Relaxed structures: Al2B3N5

One point defect at a time was put into Al2B3N5: N vacancy (site 1 of 5); N vacancy (site 5 of 5); Al vacancy (site 2 of 2). The perfect cell has 30 atoms. Its lattice was held, and the atoms relaxed.

A neutral N vacancy (site 1 of 5) in Al2B3N5 (Cm), 30-atom cell, spin-polarized, relaxed in PBEsol (VASP):
29
Lattice="-4.5422 4.1272 -0.0299 4.5422 4.1272 0.0299 3.2654 0 -6.0315" pbc="T T T"
B 3.239 2.594 -6.009
B 3.239 5.661 -6.009
N 3.738 1.306 -5.269
N 3.738 6.948 -5.269
B 0.75 2.776 -5.005
B 0.75 5.479 -5.005
B 5.505 4.127 -4.887
N 1.032 1.358 -4.157
N 1.086 4.127 -4.189
N 1.032 6.896 -4.157
Al 2.972 4.127 -3.998
Al 2.836 1.41 -3.641
Al 2.836 6.845 -3.641
N 3.117 2.806 -2.512
N -1.358 4.127 -2.533
N 3.117 5.449 -2.512
Al 0.494 4.127 -2.372
Al 0.39 1.387 -2.336
Al 0.39 6.868 -2.336
N -3.575 4.127 -1.331
N 0.91 2.769 -1.209
N 0.91 5.485 -1.209
B 2.467 2.771 -1.082
B -2.016 4.127 -1.129
B 2.467 5.484 -1.082
N -1.605 2.724 -0.293
N -1.605 5.531 -0.293
N 2.933 4.127 -0.237
B -4.457 4.127 -0.05

A neutral N vacancy (site 5 of 5) in Al2B3N5 (Cm), 30-atom cell, spin-polarized, relaxed in PBEsol (VASP):
29
Lattice="-4.5422 4.1272 -0.0299 4.5422 4.1272 0.0299 3.2654 0 -6.0315" pbc="T T T"
N 3.694 1.376 -5.28
N 3.775 4.137 -5.293
N 3.775 6.869 -5.293
B 0.781 2.741 -4.995
B 5.324 4.137 -4.965
B 0.446 5.503 -4.517
N 1.079 1.376 -4.173
N 1.052 4.089 -4.162
N 1.052 6.917 -4.162
Al 2.831 4.152 -3.705
Al 2.831 6.854 -3.705
Al 2.855 1.376 -3.618
N 3.108 2.8 -2.495
N -1.434 4.078 -2.525
N 3.202 5.503 -2.521
Al 0.479 1.376 -2.38
Al 0.387 4.177 -2.382
Al 0.387 6.829 -2.382
N 0.96 2.77 -1.284
N -3.583 4.109 -1.314
N 1.032 5.503 -1.298
B 2.447 2.996 -1.187
B -2.095 3.883 -1.217
B 2.554 5.503 -1.114
N -1.565 2.739 -0.308
N 2.977 4.14 -0.278
B -4.477 4.114 -0.052
B 0.066 2.765 -0.022
B 0.192 5.503 -0.043

A neutral Al vacancy (site 2 of 2) in Al2B3N5 (Cm), 30-atom cell, spin-polarized, relaxed in PBEsol (VASP):
29
Lattice="-4.5422 4.1272 -0.0299 4.5422 4.1272 0.0299 3.2654 0 -6.0315" pbc="T T T"
N 3.75 4.124 -5.317
N 3.75 6.882 -5.317
N 3.7 1.376 -5.183
B 0.748 2.734 -5.029
B 5.291 4.145 -4.999
B 0.75 5.503 -4.947
N 1.027 1.376 -4.306
N 1.063 4.101 -4.175
N 1.063 6.905 -4.175
Al 2.869 4.135 -3.665
Al 2.869 6.871 -3.665
Al 2.689 1.376 -3.538
N 3.152 2.766 -2.471
N -1.39 4.112 -2.5
N 3.117 5.503 -2.529
Al 0.44 4.006 -2.391
Al 0.44 7 -2.391
N 0.949 5.503 -1.345
N 0.977 2.669 -1.198
N -3.565 4.209 -1.228
B 2.512 2.707 -1.063
B -2.03 4.171 -1.092
B 2.54 5.503 -1.132
N -1.577 2.735 -0.306
N 2.965 4.144 -0.276
N -1.564 5.503 -0.27
B 0.052 5.503 -0.05
B 0.038 0.07 -0.004
B 0.038 2.682 -0.004
